Relaxed structures: InTe

Biaxial strain was applied to InTe in the (111) plane. Positive strain is tensile. The atoms and the rest of the lattice relaxed, so that the only stress is the imposed one.

InTe (Fm-3m), -2.4% biaxial strain in the (111) plane, relaxed in r2SCAN (our DFT code):
{"group": "R-3m", "cell": {"a": 4.299, "c": 11.056}, "sites": [["In", "3a", 0, 0, 0], ["Te", "3b", 0, 0, 0.5]]}

InTe (Fm-3m), -2.4% biaxial strain in the (111) plane, relaxed in PBEsol (VASP):
{"group": "R-3m", "cell": {"a": 4.252, "c": 10.956}, "sites": [["In", "3a", 0, 0, 0], ["Te", "3b", 0, 0, 0.5]]}

InTe (Fm-3m), -2.4% biaxial strain in the (111) plane, relaxed in LDA (GPAW):
{"group": "R-3m", "cell": {"a": 4.195, "c": 10.812}, "sites": [["In", "3a", 0, 0, 0], ["Te", "3b", 0, 0, 0.5]]}

InTe (Fm-3m), -2.4% biaxial strain in the (111) plane, relaxed in rSCAN (VASP):
{"group": "R-3m", "cell": {"a": 4.305, "c": 11.07}, "sites": [["In", "3a", 0, 0, 0], ["Te", "3b", 0, 0, 0.5]]}

InTe (Fm-3m), -2.4% biaxial strain in the (111) plane, relaxed in TM (VASP):
{"group": "R-3m", "cell": {"a": 4.243, "c": 10.975}, "sites": [["In", "3a", 0, 0, 0], ["Te", "3b", 0, 0, 0.5]]}

InTe (Fm-3m), -2.4% biaxial strain in the (111) plane, relaxed in HSE06 (our DFT code) (doubtful: the k-mesh, or the interpolation on it, may be too coarse):
{"group": "R-3m", "cell": {"a": 4.294, "c": 11.094}, "sites": [["In", "3a", 0, 0, 0], ["Te", "3b", 0, 0, 0.5]]}

InTe (Fm-3m), -1.2% biaxial strain in the (111) plane, relaxed in r2SCAN (our DFT code):
{"group": "R-3m", "cell": {"a": 4.352, "c": 10.926}, "sites": [["In", "3a", 0, 0, 0], ["Te", "3b", 0, 0, 0.5]]}

InTe (Fm-3m), -1.2% biaxial strain in the (111) plane, relaxed in PBEsol (VASP):
{"group": "R-3m", "cell": {"a": 4.304, "c": 10.815}, "sites": [["In", "3a", 0, 0, 0], ["Te", "3b", 0, 0, 0.5]]}

InTe (Fm-3m), -1.2% biaxial strain in the (111) plane, relaxed in LDA (GPAW):
{"group": "R-3m", "cell": {"a": 4.246, "c": 10.672}, "sites": [["In", "3a", 0, 0, 0], ["Te", "3b", 0, 0, 0.5]]}

InTe (Fm-3m), -1.2% biaxial strain in the (111) plane, relaxed in rSCAN (VASP):
{"group": "R-3m", "cell": {"a": 4.358, "c": 10.939}, "sites": [["In", "3a", 0, 0, 0], ["Te", "3b", 0, 0, 0.5]]}

InTe (Fm-3m), -1.2% biaxial strain in the (111) plane, relaxed in TM (VASP):
{"group": "R-3m", "cell": {"a": 4.295, "c": 10.82}, "sites": [["In", "3a", 0, 0, 0], ["Te", "3b", 0, 0, 0.5]]}

InTe (Fm-3m), -1.2% biaxial strain in the (111) plane, relaxed in HSE06 (our DFT code):
{"group": "R-3m", "cell": {"a": 4.347, "c": 10.931}, "sites": [["In", "3a", 0, 0, 0], ["Te", "3b", 0, 0, 0.5]]}

InTe (Fm-3m), +1.2% biaxial strain in the (111) plane, relaxed in r2SCAN (our DFT code):
{"group": "R-3m", "cell": {"a": 4.457, "c": 10.652}, "sites": [["In", "3a", 0, 0, 0], ["Te", "3b", 0, 0, 0.5]]}

InTe (Fm-3m), +1.2% biaxial strain in the (111) plane, relaxed in PBEsol (VASP):
{"group": "R-3m", "cell": {"a": 4.409, "c": 10.523}, "sites": [["In", "3a", 0, 0, 0], ["Te", "3b", 0, 0, 0.5]]}

InTe (Fm-3m), +1.2% biaxial strain in the (111) plane, relaxed in LDA (GPAW):
{"group": "R-3m", "cell": {"a": 4.349, "c": 10.38}, "sites": [["In", "3a", 0, 0, 0], ["Te", "3b", 0, 0, 0.5]]}

InTe (Fm-3m), +1.2% biaxial strain in the (111) plane, relaxed in rSCAN (VASP):
{"group": "R-3m", "cell": {"a": 4.464, "c": 10.673}, "sites": [["In", "3a", 0, 0, 0], ["Te", "3b", 0, 0, 0.5]]}

InTe (Fm-3m), +1.2% biaxial strain in the (111) plane, relaxed in TM (VASP):
{"group": "R-3m", "cell": {"a": 4.4, "c": 10.485}, "sites": [["In", "3a", 0, 0, 0], ["Te", "3b", 0, 0, 0.5]]}

InTe (Fm-3m), +1.2% biaxial strain in the (111) plane, relaxed in HSE06 (our DFT code) (doubtful: the k-mesh, or the interpolation on it, may be too coarse):
{"group": "R-3m", "cell": {"a": 4.453, "c": 10.605}, "sites": [["In", "3a", 0, 0, 0], ["Te", "3b", 0, 0, 0.5]]}

InTe (Fm-3m), +2.4% biaxial strain in the (111) plane, relaxed in r2SCAN (our DFT code):
{"group": "R-3m", "cell": {"a": 4.51, "c": 10.515}, "sites": [["In", "3a", 0, 0, 0], ["Te", "3b", 0, 0, 0.5]]}

InTe (Fm-3m), +2.4% biaxial strain in the (111) plane, relaxed in PBEsol (VASP):
{"group": "R-3m", "cell": {"a": 4.461, "c": 10.372}, "sites": [["In", "3a", 0, 0, 0], ["Te", "3b", 0, 0, 0.5]]}

InTe (Fm-3m), +2.4% biaxial strain in the (111) plane, relaxed in LDA (GPAW):
{"group": "R-3m", "cell": {"a": 4.401, "c": 10.228}, "sites": [["In", "3a", 0, 0, 0], ["Te", "3b", 0, 0, 0.5]]}

InTe (Fm-3m), +2.4% biaxial strain in the (111) plane, relaxed in rSCAN (VASP):
{"group": "R-3m", "cell": {"a": 4.517, "c": 10.535}, "sites": [["In", "3a", 0, 0, 0], ["Te", "3b", 0, 0, 0.5]]}

InTe (Fm-3m), +2.4% biaxial strain in the (111) plane, relaxed in TM (VASP):
{"group": "R-3m", "cell": {"a": 4.452, "c": 10.308}, "sites": [["In", "3a", 0, 0, 0], ["Te", "3b", 0, 0, 0.5]]}

InTe (Fm-3m), +2.4% biaxial strain in the (111) plane, relaxed in HSE06 (our DFT code) (doubtful: the k-mesh, or the interpolation on it, may be too coarse):
{"group": "R-3m", "cell": {"a": 4.506, "c": 10.387}, "sites": [["In", "3a", 0, 0, 0], ["Te", "3b", 0, 0, 0.5]]}

InTe (Fm-3m), +2.4% biaxial strain in the (111) plane, other dimensions held, relaxed in r2SCAN (our DFT code):
{"group": "R-3m", "cell": {"a": 4.51, "c": 10.789}, "sites": [["In", "3a", 0, 0, 0], ["Te", "3b", 0, 0, 0.5]]}

InTe (Fm-3m), +2.4% biaxial strain in the (111) plane, other dimensions held, relaxed in PBEsol (VASP):
{"group": "R-3m", "cell": {"a": 4.461, "c": 10.671}, "sites": [["In", "3a", 0, 0, 0], ["Te", "3b", 0, 0, 0.5]]}

InTe (Fm-3m), +2.4% biaxial strain in the (111) plane, other dimensions held, relaxed in LDA (GPAW):
{"group": "R-3m", "cell": {"a": 4.401, "c": 10.528}, "sites": [["In", "3a", 0, 0, 0], ["Te", "3b", 0, 0, 0.5]]}

InTe (Fm-3m), +2.4% biaxial strain in the (111) plane, other dimensions held, relaxed in rSCAN (VASP):
{"group": "R-3m", "cell": {"a": 4.517, "c": 10.805}, "sites": [["In", "3a", 0, 0, 0], ["Te", "3b", 0, 0, 0.5]]}

InTe (Fm-3m), +2.4% biaxial strain in the (111) plane, other dimensions held, relaxed in TM (VASP):
{"group": "R-3m", "cell": {"a": 4.452, "c": 10.649}, "sites": [["In", "3a", 0, 0, 0], ["Te", "3b", 0, 0, 0.5]]}

InTe (Fm-3m), +2.4% biaxial strain in the (111) plane, other dimensions held, relaxed in HSE06 (our DFT code):
{"group": "R-3m", "cell": {"a": 4.506, "c": 10.778}, "sites": [["In", "3a", 0, 0, 0], ["Te", "3b", 0, 0, 0.5]]}
